Relaxed structures: NaLiAg2Cl4

One point defect at a time was put into NaLiAg2Cl4: Ag-on-Li antisite; Cl vacancy (site 1 of 4); Ag interstitial. The perfect cell has 32 atoms. Its lattice was held, and the atoms relaxed.

A neutral Ag-on-Li antisite in NaLiAg2Cl4 (Pmm2), 32-atom cell, relaxed in PBEsol:
{"group": "Fmm2", "cell": {"a": 10.79, "b": 15.425, "c": 15.278}, "sites": [["Ag", "4a", 0, 0, 0.0009], ["Ag", "4a", 0, 0, 0.2519], ["Ag", "4a", 0, 0, 0.5048], ["Ag", "8c", 0, 0.2485, 0.503], ["Ag", "16e", 0.2496, 0.1255, 0.871], ["Cl", "8b", 0.25, 0.25, 0.2494], ["Cl", "8b", 0.25, 0.25, 0.4958], ["Cl", "8c", 0, 0.1241, 0.8716], ["Cl", "8c", 0, 0.1259, 0.6351], ["Cl", "8c", 0, 0.1267, 0.1284], ["Cl", "8c", 0, 0.129, 0.3719], ["Cl", "8d", 0.2403, 0, 0.7503], ["Cl", "8d", 0.2457, 0, 0.4955], ["Li", "4a", 0, 0, 0.7541], ["Li", "8c", 0, 0.2467, 0.7545], ["Na", "16e", 0.2497, 0.1248, 0.6233]]}

A neutral Ag interstitial in NaLiAg2Cl4 (Pmm2), 32-atom cell, relaxed in PBEsol:
33
Lattice="0 -5.3948 -7.6392 0 5.3948 -7.6392 7.7127 -5.3948 0" pbc="T T T"
Ag 1.928 -1.857 -13.964
Cl 5.824 -5.102 -13.019
Cl 1.928 0.332 -12.499
Cl 0.038 -2.584 -11.65
Cl 3.818 -2.584 -11.65
Li 7.634 -5.553 -11.303
Li 3.935 -0.159 -11.303
Na 1.928 -2.618 -9.777
Na 5.727 -2.775 -9.699
Cl 5.792 -5.453 -9.636
Cl 5.777 -0.058 -9.636
Cl 1.928 -0.031 -9.365
Cl 7.704 -8.27 -7.69
Cl 7.656 -3.038 -7.691
Cl 3.865 -2.875 -7.69
Cl 3.913 2.357 -7.691
Ag 7.612 -5.667 -7.515
Ag 1.928 -4.71 -7.472
Ag 3.957 -0.272 -7.515
Ag 4.406 -5.895 -7.446
Ag 7.163 -0.5 -7.446
Ag 5.824 -7.784 -5.795
Ag 5.745 -2.389 -5.795
Cl 1.928 0.121 -5.72
Ag 1.928 -2.467 -5.629
Cl 5.745 -5.102 -5.38
Li 0.105 0.086 -3.963
Li 3.751 0.086 -3.963
Cl 7.653 -7.815 -3.864
Cl 3.916 -2.42 -3.864
Cl 1.928 0.084 -2.356
Na 5.842 -2.775 -2.06
Na 1.928 -2.68 -1.997
